Relaxed structures: Co2NiCu3Al6

In Co2NiCu3Al6, one Cu atom in 9 (site 2 of 3) was replaced by Li or Mg. All runs used one cell of 36 atoms, in which the atoms and the lattice relaxed.

Co2NiCu3Al6 (P1), spin-polarized, relaxed in PBEsol:
36
Lattice="-2.0612 2.8726 -6.167 8.1916 0.0002 0.0178 2.0344 -5.7467 -6.1588" pbc="T T T"
Cu 2.019 -2.874 -10.261
Al -0.029 -1.438 -10.344
Al 4.067 -1.437 -10.336
Ni 6.113 -2.875 -10.245
Al 2.036 -4.326 -8.167
Al 6.132 -4.294 -8.158
Cu 4.085 -2.873 -8.224
Cu 8.18 -2.874 -8.185
Al 6.132 -1.453 -8.158
Al 2.036 -1.421 -8.167
Cu -0.011 0 -8.232
Cu 4.084 -0.001 -8.194
Co 2.032 -2.873 -6.177
Co 6.135 -2.874 -6.153
Co 2.039 -0.001 -6.161
Co 6.127 0 -6.168
Al 4.083 -4.289 -6.126
Al 8.179 -4.331 -6.117
Al 4.083 -1.458 -6.125
Al -0.013 -1.416 -6.135
Al -0.013 1.415 -6.134
Al 4.083 1.457 -6.125
Al 2.032 -1.437 -4.177
Al 6.128 -1.437 -4.168
Al 2.032 1.436 -4.177
Al 6.128 1.437 -4.168
Ni 4.078 -2.874 -4.086
Cu 8.176 -2.873 -4.085
Ni -0.018 -0.001 -4.095
Cu 4.08 0 -4.093
Cu 6.147 0.001 -2.056
Al 4.097 -1.453 -2
Al 8.193 -1.42 -1.991
Cu 2.05 0 -2.035
Co 0.005 0 -0.003
Co 4.093 0 -0.01

Co2NiCu3Al6 (P1), spin-polarized, relaxed in r2SCAN (doubtful):
36
Lattice="-2.0435 2.907 -6.1509 8.1682 0.0016 0.0026 2.0389 -5.8133 -6.149" pbc="T T T"
Cu 2.039 -2.906 -10.254
Al -0.004 -1.453 -10.32
Al 4.08 -1.452 -10.319
Ni 6.122 -2.905 -10.234
Al 2.039 -4.376 -8.157
Al 6.122 -4.343 -8.156
Cu 4.084 -2.905 -8.208
Cu 8.162 -2.905 -8.177
Al 6.124 -1.468 -8.156
Al 2.039 -1.436 -8.157
Cu 0.001 0.001 -8.21
Cu 4.078 0.001 -8.179
Co 2.034 -2.906 -6.17
Co 2.046 0.001 -6.15
Co 6.119 0.002 -6.169
Al 8.165 -4.383 -6.118
Al 4.081 -4.335 -6.119
Co 6.129 -2.906 -6.149
Al 4.082 -1.476 -6.12
Al -0.002 -1.429 -6.121
Al -0.002 1.43 -6.121
Al 4.082 1.479 -6.12
Al 2.04 -1.453 -4.169
Al 6.124 -1.452 -4.168
Al 2.041 1.454 -4.169
Al 6.125 1.455 -4.168
Ni 4.082 -2.906 -4.084
Cu 8.167 -2.905 -4.102
Ni -0.002 0 -4.086
Cu 4.083 0.001 -4.104
Cu 6.129 0.002 -2.058
Al 4.084 -1.469 -2.007
Al 8.167 -1.435 -2.005
Cu 2.038 0 -2.029
Co 0.005 0 -0.001
Co 4.079 0.001 -0.019

Li substituting for Cu (site 2 of 3) in Co2NiCu3Al6 (P1), 1 in 9, spin-polarized, relaxed in PBEsol:
36
Lattice="-2.0608 2.8758 -6.167 8.1956 0.0003 0.0159 2.0367 -5.7527 -6.1595" pbc="T T T"
Co -0.019 -2.879 -12.32
Ni 6.12 -2.876 -10.251
Al -0.033 -1.432 -10.346
Al 4.078 -1.43 -10.341
Li 2.022 -2.876 -10.24
Al 2.038 -4.352 -8.156
Al 6.136 -4.298 -8.165
Cu 4.068 -2.878 -8.241
Cu 8.205 -2.876 -8.206
Al 6.136 -1.456 -8.167
Al 2.039 -1.402 -8.158
Cu -0.014 0.007 -8.227
Cu 4.093 0.004 -8.193
Co 2.033 -2.874 -6.179
Co 6.139 -2.874 -6.172
Co 2.042 -0.001 -6.164
Co 6.132 -0.006 -6.175
Al 4.087 -4.3 -6.129
Al 8.183 -4.331 -6.119
Al 4.088 -1.461 -6.128
Al -0.013 -1.418 -6.135
Al -0.012 1.424 -6.132
Al 4.087 1.457 -6.124
Al 2.035 -1.439 -4.18
Al 6.133 -1.44 -4.173
Al 2.042 1.434 -4.179
Al 6.126 1.429 -4.17
Ni 4.08 -2.887 -4.087
Cu 8.182 -2.867 -4.082
Ni -0.014 0.008 -4.095
Cu 4.082 -0.011 -4.094
Al 4.101 -1.452 -1.999
Al 8.196 -1.42 -1.99
Cu 2.056 -0.006 -2.04
Cu 6.145 -0.003 -2.047
Co 4.094 0.004 -0.004

Li substituting for Cu (site 2 of 3) in Co2NiCu3Al6 (P1), 1 in 9, spin-polarized, relaxed in r2SCAN (doubtful):
36
Lattice="-2.0442 2.9108 -6.1518 8.172 0.0017 0.0024 2.04 -5.8196 -6.1494" pbc="T T T"
Al -0.01 -1.447 -10.324
Al 4.091 -1.449 -10.326
Li 2.037 -2.909 -10.211
Ni 6.129 -2.906 -10.243
Al 6.126 -4.349 -8.165
Cu 4.067 -2.911 -8.217
Cu 8.184 -2.906 -8.197
Al 6.126 -1.469 -8.168
Cu -0.002 0.01 -8.205
Cu 4.081 0.004 -8.182
Al 2.039 -4.405 -8.14
Al 2.039 -1.415 -8.139
Co 2.033 -2.909 -6.17
Co 6.131 -2.909 -6.171
Co 6.12 0.001 -6.18
Al 4.084 -4.355 -6.115
Al 8.169 -4.386 -6.123
Al 4.083 -1.481 -6.12
Al -0.002 -1.426 -6.122
Co 2.049 0.008 -6.148
Al -0.001 1.445 -6.116
Al 4.084 1.479 -6.122
Co 6.129 2.907 -6.142
Al 2.042 -1.454 -4.169
Al 6.128 -1.453 -4.173
Al 6.121 1.448 -4.172
Al 2.051 1.455 -4.171
Ni 4.084 -2.925 -4.077
Cu 8.172 -2.901 -4.108
Ni 0.001 0.015 -4.083
Cu 4.085 -0.006 -4.11
Cu 6.13 -0.004 -2.054
Al 4.085 -1.468 -2.007
Al 8.17 -1.436 -2.008
Cu 2.041 -0.005 -2.031
Co 4.085 0.002 -0.018

Mg substituting for Cu (site 2 of 3) in Co2NiCu3Al6 (P1), 1 in 9, spin-polarized, relaxed in PBEsol:
36
Lattice="-2.0757 2.9076 -6.1814 8.2191 0.0004 0.028 2.0335 -5.8186 -6.169" pbc="T T T"
Co -0.013 -2.929 -12.294
Co 4.044 -2.905 -12.329
Al -0.131 -1.4 -10.379
Al 4.141 -1.387 -10.359
Mg 2.005 -2.911 -10.27
Ni 6.115 -2.911 -10.258
Cu 4.057 -2.893 -8.302
Cu -0.037 -0.007 -8.284
Al 6.148 -4.343 -8.167
Cu 8.232 -2.907 -8.21
Al 6.143 -1.479 -8.177
Cu 4.116 0.02 -8.186
Al 2.033 -4.455 -8.099
Al 2.042 -1.367 -8.109
Al 4.098 -4.28 -6.21
Co 2.019 -2.896 -6.196
Co 6.162 -2.895 -6.172
Al -0.025 -1.425 -6.151
Co 2.054 0.003 -6.152
Co 6.13 -0.02 -6.186
Al -0.02 1.368 -6.214
Al 8.192 -4.385 -6.124
Al 4.096 -1.487 -6.138
Al 4.091 1.478 -6.125
Al 2.029 -1.456 -4.187
Al 6.139 -1.457 -4.17
Al 2.112 1.4 -4.179
Al 6.059 1.382 -4.165
Ni 4.075 -2.946 -4.091
Cu 8.195 -2.845 -4.077
Cu 4.079 -0.065 -4.088
Ni -0.023 0.036 -4.096
Al 4.115 -1.479 -1.987
Al 8.221 -1.426 -1.972
Cu 2.081 -0.019 -2.035
Cu 6.148 -0.019 -2.042

Mg substituting for Cu (site 2 of 3) in Co2NiCu3Al6 (P1), 1 in 9, spin-polarized, relaxed in r2SCAN (doubtful):
36
Lattice="-2.0536 2.9222 -6.1853 8.2208 0.0028 -0.0008 2.0539 -5.8445 -6.1854" pbc="T T T"
Co 4.089 -2.919 -12.365
Co 0.026 -2.939 -12.318
Al -0.08 -1.402 -10.393
Al 4.188 -1.396 -10.393
Mg 2.05 -2.922 -10.286
Ni 6.169 -2.918 -10.294
Cu 4.082 -2.906 -8.311
Cu 8.247 -2.918 -8.254
Cu -0.014 0.001 -8.287
Al 6.168 -4.367 -8.206
Al 6.165 -1.476 -8.216
Cu 4.123 0.02 -8.218
Al 2.048 -4.476 -8.12
Al 2.056 -1.37 -8.128
Al 8.214 -4.407 -6.163
Al 4.119 -4.305 -6.225
Co 2.04 -2.912 -6.214
Co 6.183 -2.91 -6.211
Al 4.116 -1.493 -6.162
Al -0.004 -1.425 -6.162
Co 2.076 0.009 -6.168
Co 6.15 -0.009 -6.222
Al 0.002 1.381 -6.218
Al 4.113 1.488 -6.151
Al 2.055 -1.461 -4.199
Al 6.165 -1.46 -4.201
Al 2.138 1.413 -4.193
Al 6.088 1.391 -4.194
Ni 4.105 -2.958 -4.103
Cu 8.222 -2.86 -4.13
Cu 4.107 -0.06 -4.124
Ni 0.005 0.037 -4.098
Cu 6.15 -0.02 -2.064
Al 4.11 -1.481 -2.008
Al 8.218 -1.434 -2.011
Cu 2.067 -0.015 -2.045
